Relaxed structures: NiSbTe

In NiSbTe, every Ni atom was replaced by Cu, Zn or Pt. Each began in the structure of NiSbTe, and the atoms and the lattice relaxed within its symmetry.

NiSbTe (Pmn21), relaxed in PBEsol (our DFT code):
{"group": "Pmn2_1", "cell": {"a": 3.899, "b": 5.251, "c": 6.253}, "sites": [["Ni", "2a", 0, 0.2507, 0.0001], ["Sb", "2a", 0, 0.0221, 0.3592], ["Te", "2a", 0, 0.4707, 0.6371]]}

NiSbTe (Pmn21), relaxed in AM05 (VASP):
{"group": "Pmn2_1", "cell": {"a": 3.897, "b": 5.245, "c": 6.244}, "sites": [["Ni", "2a", 0, 0.2509, 0.0001], ["Sb", "2a", 0, 0.0216, 0.3591], ["Te", "2a", 0, 0.4711, 0.6372]]}

NiSbTe (Pmn21), relaxed in N12 (VASP):
{"group": "Pmn2_1", "cell": {"a": 3.856, "b": 5.228, "c": 6.203}, "sites": [["Ni", "2a", 0, 0.2521, 0.0002], ["Sb", "2a", 0, 0.0222, 0.3589], ["Te", "2a", 0, 0.4701, 0.6373]]}

NiSbTe (Pmn21), relaxed in r2SCAN+SOC (our DFT code):
{"group": "Pmn2_1", "cell": {"a": 3.939, "b": 5.31, "c": 6.325}, "sites": [["Ni", "2a", 0, 0.2477, 0], ["Sb", "2a", 0, 0.024, 0.3614], ["Te", "2a", 0, 0.4681, 0.635]]}

NiSbTe (Pmn21), relaxed in HSEsol (our DFT code):
{"group": "Pmn2_1", "cell": {"a": 3.883, "b": 5.23, "c": 6.2}, "sites": [["Ni", "2a", 0, 0.2507, 0.9997], ["Sb", "2a", 0, 0.0238, 0.3607], ["Te", "2a", 0, 0.4692, 0.636]]}

NiSbTe (Pmn21), relaxed in HSE06 (our DFT code):
{"group": "Pmn2_1", "cell": {"a": 3.93, "b": 5.276, "c": 6.262}, "sites": [["Ni", "2a", 0, 0.2502, 0.9998], ["Sb", "2a", 0, 0.0241, 0.3617], ["Te", "2a", 0, 0.4682, 0.635]]}

CuSbTe (Pmn21), relaxed in AM05 (VASP):
{"group": "Pmn2_1", "cell": {"a": 3.998, "b": 5.289, "c": 6.597}, "sites": [["Cu", "2a", 0, 0.2526, 0.0011], ["Sb", "2a", 0, 0.0264, 0.3626], ["Te", "2a", 0, 0.4615, 0.6326]]}

CuSbTe (Pmn21), relaxed in N12 (VASP):
{"group": "Pmn2_1", "cell": {"a": 3.99, "b": 5.264, "c": 6.578}, "sites": [["Cu", "2a", 0, 0.2558, 0.0011], ["Sb", "2a", 0, 0.0267, 0.3636], ["Te", "2a", 0, 0.4604, 0.6317]]}

CuSbTe (Pmn21), relaxed in r2SCAN+SOC (our DFT code):
{"group": "Pmn2_1", "cell": {"a": 4.039, "b": 5.386, "c": 6.67}, "sites": [["Cu", "2a", 0, 0.2488, 0.0009], ["Sb", "2a", 0, 0.0308, 0.3668], ["Te", "2a", 0, 0.4572, 0.6287]]}

CuSbTe (Pmn21), relaxed in HSE06 (our DFT code):
{"group": "Pmn2_1", "cell": {"a": 4.033, "b": 5.207, "c": 6.939}, "sites": [["Cu", "2a", 0, 0.253, 0.0029], ["Sb", "2a", 0, 0.0286, 0.3706], ["Te", "2a", 0, 0.4605, 0.6229]]}

ZnSbTe (Pmn21), relaxed in PBEsol (our DFT code):
{"group": "Pmn2_1", "cell": {"a": 3.886, "b": 5.69, "c": 6.938}, "sites": [["Sb", "2a", 0, 0.051, 0.366], ["Te", "2a", 0, 0.4275, 0.6234], ["Zn", "2a", 0, 0.2574, 0.007]]}

ZnSbTe (Pmn21), relaxed in AM05 (VASP):
{"group": "Pmn2_1", "cell": {"a": 3.894, "b": 5.699, "c": 6.947}, "sites": [["Sb", "2a", 0, 0.0508, 0.3661], ["Te", "2a", 0, 0.4272, 0.6231], ["Zn", "2a", 0, 0.2576, 0.0072]]}

ZnSbTe (Pmn21), relaxed in N12 (VASP):
{"group": "Pmn2_1", "cell": {"a": 3.839, "b": 5.729, "c": 6.938}, "sites": [["Sb", "2a", 0, 0.0526, 0.3653], ["Te", "2a", 0, 0.4221, 0.6226], ["Zn", "2a", 0, 0.2624, 0.0084]]}

ZnSbTe (Pmn21), relaxed in r2SCAN+SOC (our DFT code):
{"group": "Pmn2_1", "cell": {"a": 3.962, "b": 5.745, "c": 7.063}, "sites": [["Sb", "2a", 0, 0.0558, 0.3707], ["Te", "2a", 0, 0.4302, 0.6178], ["Zn", "2a", 0, 0.2496, 0.0079]]}

ZnSbTe (Pmn21), relaxed in HSE06 (our DFT code):
{"group": "Pmn2_1", "cell": {"a": 3.878, "b": 5.842, "c": 7.035}, "sites": [["Sb", "2a", 0, 0.0599, 0.3684], ["Te", "2a", 0, 0.4216, 0.6187], ["Zn", "2a", 0, 0.2615, 0.0093]]}

PtSbTe (Pmn21), relaxed in PBEsol (our DFT code):
{"group": "Pmn2_1", "cell": {"a": 4.164, "b": 5.413, "c": 6.525}, "sites": [["Pt", "2a", 0, 0.2409, 0.9994], ["Sb", "2a", 0, 0.0286, 0.3678], ["Te", "2a", 0, 0.467, 0.6292]]}

PtSbTe (Pmn21), relaxed in AM05 (VASP):
{"group": "Pmn2_1", "cell": {"a": 4.163, "b": 5.407, "c": 6.514}, "sites": [["Pt", "2a", 0, 0.2408, 0.9994], ["Sb", "2a", 0, 0.0279, 0.3678], ["Te", "2a", 0, 0.4678, 0.6291]]}

PtSbTe (Pmn21), relaxed in N12 (VASP):
{"group": "Pmn2_1", "cell": {"a": 4.182, "b": 5.363, "c": 6.515}, "sites": [["Pt", "2a", 0, 0.2402, 0.9999], ["Sb", "2a", 0, 0.0271, 0.3687], ["Te", "2a", 0, 0.4669, 0.6278]]}

PtSbTe (Pmn21), relaxed in r2SCAN+SOC (our DFT code):
{"group": "Pmn2_1", "cell": {"a": 4.175, "b": 5.484, "c": 6.572}, "sites": [["Pt", "2a", 0, 0.2369, 0.9993], ["Sb", "2a", 0, 0.0301, 0.3685], ["Te", "2a", 0, 0.4647, 0.6286]]}

PtSbTe (Pmn21), relaxed in HSEsol (our DFT code):
{"group": "Pmn2_1", "cell": {"a": 4.147, "b": 5.405, "c": 6.449}, "sites": [["Pt", "2a", 0, 0.2409, 0.9994], ["Sb", "2a", 0, 0.0287, 0.369], ["Te", "2a", 0, 0.4644, 0.6281]]}

PtSbTe (Pmn21), relaxed in HSE06 (our DFT code):
{"group": "Pmn2_1", "cell": {"a": 4.181, "b": 5.448, "c": 6.502}, "sites": [["Pt", "2a", 0, 0.2402, 0.9993], ["Sb", "2a", 0, 0.0289, 0.3694], ["Te", "2a", 0, 0.464, 0.6277]]}

CuSbTe (Pmn21), held on the lattice of NiSbTe, relaxed in r2SCAN (our DFT code):
{"group": "Pmn2_1", "cell": {"a": 3.94, "b": 5.305, "c": 6.323}, "sites": [["Cu", "2a", 0, 0.2508, 0.0011], ["Sb", "2a", 0, 0.0292, 0.3631], ["Te", "2a", 0, 0.4561, 0.6322]]}

CuSbTe (Pmn21), held on the lattice of NiSbTe, relaxed in PBEsol (our DFT code):
{"group": "Pmn2_1", "cell": {"a": 3.899, "b": 5.251, "c": 6.253}, "sites": [["Cu", "2a", 0, 0.2532, 0.0015], ["Sb", "2a", 0, 0.0261, 0.3606], ["Te", "2a", 0, 0.4596, 0.6343]]}

CuSbTe (Pmn21), held on the lattice of NiSbTe, relaxed in AM05 (VASP):
{"group": "Pmn2_1", "cell": {"a": 3.897, "b": 5.245, "c": 6.245}, "sites": [["Cu", "2a", 0, 0.2539, 0.0018], ["Sb", "2a", 0, 0.0252, 0.3603], ["Te", "2a", 0, 0.4595, 0.6343]]}

CuSbTe (Pmn21), held on the lattice of NiSbTe, relaxed in N12 (VASP):
{"group": "Pmn2_1", "cell": {"a": 3.856, "b": 5.227, "c": 6.204}, "sites": [["Cu", "2a", 0, 0.2562, 0.002], ["Sb", "2a", 0, 0.0262, 0.3603], ["Te", "2a", 0, 0.4576, 0.6341]]}

CuSbTe (Pmn21), held on the lattice of NiSbTe, relaxed in r2SCAN+SOC (our DFT code):
{"group": "Pmn2_1", "cell": {"a": 3.94, "b": 5.31, "c": 6.325}, "sites": [["Cu", "2a", 0, 0.2501, 0.0009], ["Sb", "2a", 0, 0.0297, 0.3631], ["Te", "2a", 0, 0.456, 0.6324]]}

CuSbTe (Pmn21), held on the lattice of NiSbTe, relaxed in HSE06 (our DFT code):
{"group": "Pmn2_1", "cell": {"a": 3.929, "b": 5.277, "c": 6.262}, "sites": [["Cu", "2a", 0, 0.2564, 0.0023], ["Sb", "2a", 0, 0.0294, 0.3619], ["Te", "2a", 0, 0.4522, 0.6322]]}
